Relaxed structures: Hf3TaNi2

Films of Hf3TaNi2 with (110) faces were cut to different thicknesses. Each has the bulk's composition, and bare surfaces. Indices refer to the conventional cell of the ordered crystal (Fmm2). On the tetragonal axes of the simpler crystal in which Hf and Ta aren't told apart, (110) is of the type {112}. The in-plane lattice was held at the bulk's, and all atoms relaxed.

Hf3TaNi2 (Fmm2), relaxed in PBEsol:
{"group": "Fmm2", "cell": {"a": 5.025, "b": 8.992, "c": 8.834}, "sites": [["Hf", "4a", 0, 0, 0.0001], ["Hf", "8c", 0, 0.1603, 0.3391], ["Ni", "8b", 0.25, 0.25, 0.0903], ["Ta", "4a", 0, 0, 0.6758]]}

The (110) surface of Hf3TaNi2 (Fmm2), 4.4 Å film, relaxed in r2SCAN:
12
Lattice="8.8771 0 0 0 5.1811 0 0 0 16.5999" pbc="T T F"
Hf 7.519 2.42 6.735
Ni 5.414 3.807 7.135
Hf 4.516 1.113 7.178
Ni 0.609 3.894 7.266
Ta 1.454 1.146 7.462
Hf 2.989 3.718 8.243
Hf 7.428 5.162 8.357
Ta 5.892 2.553 9.138
Ni 5.048 4.986 9.334
Hf 0.077 2.586 9.422
Ni 0.975 5.073 9.465
Hf 3.081 1.279 9.865

The (110) surface of Hf3TaNi2 (Fmm2), 4.4 Å film, relaxed in PBEsol:
12
Lattice="8.8346 0 0 0 5.1503 0 0 0 16.5999" pbc="T T F"
Hf 7.473 2.381 6.764
Ni 5.393 3.8 7.148
Hf 4.479 1.138 7.18
Ni 0.607 3.867 7.267
Ta 1.459 1.181 7.447
Hf 2.983 3.719 8.233
Hf 7.4 5.108 8.366
Ta 5.876 2.496 9.153
Ni 5.024 4.96 9.333
Hf 0.061 2.539 9.42
Ni 0.976 5.027 9.452
Hf 3.055 1.296 9.836

The (110) surface of Hf3TaNi2 (Fmm2), 6.6 Å film, relaxed in r2SCAN:
18
Lattice="8.8771 0 0 0 5.1811 0 0 0 18.7932" pbc="T T F"
Hf 7.489 2.526 6.605
Ni 5.314 3.721 7.223
Ni 0.759 3.77 7.166
Hf 4.46 1.117 7.251
Ta 1.492 1.115 7.385
Hf 7.443 5.173 7.943
Hf 3.006 3.704 8.611
Hf 0.018 2.466 9.397
Ta 5.967 2.466 9.397
Ni 0.821 5.057 9.397
Ni 5.205 5.057 9.397
Hf 3.006 1.228 10.182
Hf 7.443 4.94 10.85
Ta 1.492 3.817 11.408
Hf 4.46 3.815 11.542
Ni 0.759 1.162 11.627
Ni 5.314 1.212 11.57
Hf 7.489 2.406 12.189

The (110) surface of Hf3TaNi2 (Fmm2), 6.6 Å film, relaxed in PBEsol:
18
Lattice="8.8346 0 0 0 5.1503 0 0 0 18.7932" pbc="T T F"
Hf 7.453 2.511 6.649
Ni 5.279 3.717 7.236
Ni 0.765 3.764 7.178
Hf 4.429 1.135 7.275
Ta 1.495 1.132 7.398
Hf 7.41 5.147 7.957
Hf 2.988 3.682 8.614
Hf 0.017 2.451 9.397
Ta 5.95 2.451 9.397
Ni 0.82 5.026 9.397
Ni 5.173 5.026 9.397
Hf 2.988 1.22 10.179
Hf 7.41 4.906 10.836
Ta 1.495 3.77 11.395
Hf 4.429 3.768 11.519
Ni 0.765 1.139 11.615
Ni 5.279 1.186 11.557
Hf 7.453 2.391 12.144

The (110) surface of Hf3TaNi2 (Fmm2), 8.8 Å film, relaxed in r2SCAN:
24
Lattice="8.8771 0 0 0 5.1811 0 0 0 20.9866" pbc="T T F"
Hf 7.489 2.492 6.637
Hf 4.466 1.117 7.171
Ni 5.348 3.732 7.181
Ni 0.711 3.786 7.188
Ta 1.485 1.109 7.374
Hf 7.451 5.161 8.026
Hf 3.006 3.689 8.42
Ta 5.966 2.441 9.317
Hf 0.021 2.475 9.422
Ni 0.821 5.027 9.446
Ni 5.219 5.037 9.363
Hf 3.019 1.188 9.972
Hf 7.458 4.977 11.015
Ni 5.26 1.139 11.54
Ni 0.781 1.128 11.623
Hf 4.46 3.69 11.564
Ta 1.527 3.724 11.67
Hf 7.444 2.476 12.566
Hf 3.012 1.004 12.96
Ta 5.923 5.056 13.612
Ni 0.909 2.433 13.805
Ni 5.149 2.379 13.799
Hf 0.028 5.048 13.816
Hf 3.051 3.673 14.349

The (110) surface of Hf3TaNi2 (Fmm2), 8.8 Å film, relaxed in PBEsol:
24
Lattice="8.8346 0 0 0 5.1503 0 0 0 20.9866" pbc="T T F"
Hf 7.457 2.483 6.683
Hf 4.436 1.144 7.205
Ni 5.315 3.733 7.209
Ni 0.718 3.784 7.212
Ta 1.484 1.146 7.402
Hf 7.416 5.136 8.05
Hf 2.989 3.685 8.452
Ta 5.948 2.428 9.332
Hf 0.014 2.46 9.439
Ni 5.191 5.017 9.373
Ni 0.818 4.999 9.454
Hf 2.999 1.194 9.98
Hf 7.416 4.935 11.007
Ni 5.235 1.13 11.532
Hf 4.431 3.668 11.548
Ni 0.773 1.111 11.613
Ta 1.531 3.7 11.655
Hf 7.406 2.443 12.535
Hf 2.999 0.993 12.936
Ta 5.902 4.983 13.584
Ni 5.136 2.344 13.774
Ni 0.897 2.395 13.777
Hf 0.019 4.984 13.781
Hf 3.04 3.645 14.303
